Crystal record: ScHfN (P3m1)

This crystal was modelled from ScZrN (P3m1) by replacing Zr by Hf.

Method
PBEsol: plane-wave DFT (our DFT code), gave the structure
r2SCAN: meta-GGA DFT (our DFT code), relaxed for itself

Computing times, on virtual CPUs of a shared AMD EPYC server
Method | k-points | One run
PBEsol (our DFT code) | 15×15×8 | 34 s on 1 CPU
r2SCAN (our DFT code) | 15×15×8 | 54 s on 1 CPU
r2SCAN-L (VASP) | 15×15×8 | not given
HSE06 (our DFT code) | 12×12×7 | 42 s on 4 CPUs
One run is the wall time to compute the 3-atom cell from scratch, at fixed geometry with those k-points, plus any analysis of its bands, orbitals and charges, which differs between methods.

The plasma energy is the unscreened one, from the bands' slopes on the Fermi surface, which was sampled on a fine grid of its own, and not on the k-mesh. It is not the plasmon's energy, which is shifted by transitions between bands. Among metals that have been measured, Drude fits to optical data mostly come within 10% of such values for simple and noble metals. They are up to about 40% lower for transition metals and their compounds, and lower still for strongly correlated ones. The mean over directions is a root mean square. Spin-orbit coupling can matter with Hf: in tests on metals with 5d elements, it lowered the plasma energy by 5% typically and 17% at most. The resistivity is only the part that phonons cause in a perfect, ordered crystal, by the Boltzmann equation with harmonic phonons and no thermal expansion. In tests, half of 74 compounds measured 1.1 to 2 times r2SCAN's value, or 1.2 to 2.1 times PBEsol's, in part from their defects. A quarter measured more, carbides often several times as much, and a few about a third less than was computed. Spin-orbit coupling is left out, and can matter with Hf: in tests with Ta, W, Re, Ir and Pt, leaving it out put the resistivity 4 to 36% low. The mean over directions is the inverse of the mean conductivity, and is near a polycrystal's value.

Structure
The crystal is trigonal (P3m1). Its primitive cell in extended XYZ format, in Å:
3
Lattice="3.1929 0 0 -1.5964 2.7651 0 0 0 5.2321" pbc="T T T"
N 1.596 0.922 1.198
Sc 0 0 5.204
Hf 0 1.843 2.422

Properties
Formation energy (eV/atom): PBEsol gives −1.328, r2SCAN gives −1.360
Volume per atom (Å³): PBEsol gives 15.40, r2SCAN gives 15.77
Resistivity from phonons at 300 K (mean over directions), in μΩ cm: r2SCAN gives 50.9
Drude plasma energy (mean over directions), in eV: PBEsol gives 3.19, r2SCAN gives 3.35

It has no band gap in PBEsol, and the states at the Fermi level are mainly Hf d and Sc d. It has none in HSE06 either.

Stability
At 0 K, r2SCAN finds no imaginary vibration in a supercell of 150 atoms, though the hybrid HSE06 in our DFT code finds it unstable against strain.